Relaxed structures: SiC

In SiC, one C atom in 27 was replaced by B or N. All runs used one cell of 54 atoms, in which the atoms and the lattice relaxed.

B substituting for C in SiC (Fm-3m), 1 in 27, relaxed in PBEsol (VASP):
{"group": "Fm-3m", "cell": {"a": 12.144}, "sites": [["B", "4b", 0, 0, 0.5], ["C", "24e", 0, 0, 0.1667], ["C", "32f", 0.1669, 0.1669, 0.1669], ["C", "48i", 0, 0.1678, 0.3322], ["Si", "4a", 0, 0, 0], ["Si", "24e", 0, 0, 0.3315], ["Si", "32f", 0.1666, 0.1666, 0.3334], ["Si", "48h", 0, 0.1669, 0.1669]]}

N substituting for C in SiC (Fm-3m), 1 in 27, relaxed in PBEsol (VASP):
{"group": "Fm-3m", "cell": {"a": 12.111}, "sites": [["C", "24e", 0, 0, 0.1662], ["C", "32f", 0.1664, 0.1664, 0.1664], ["C", "48i", 0, 0.1654, 0.3346], ["N", "4b", 0, 0, 0.5], ["Si", "4a", 0, 0, 0], ["Si", "24e", 0, 0, 0.3303], ["Si", "32f", 0.1668, 0.1668, 0.3332], ["Si", "48h", 0, 0.1664, 0.1664]]}
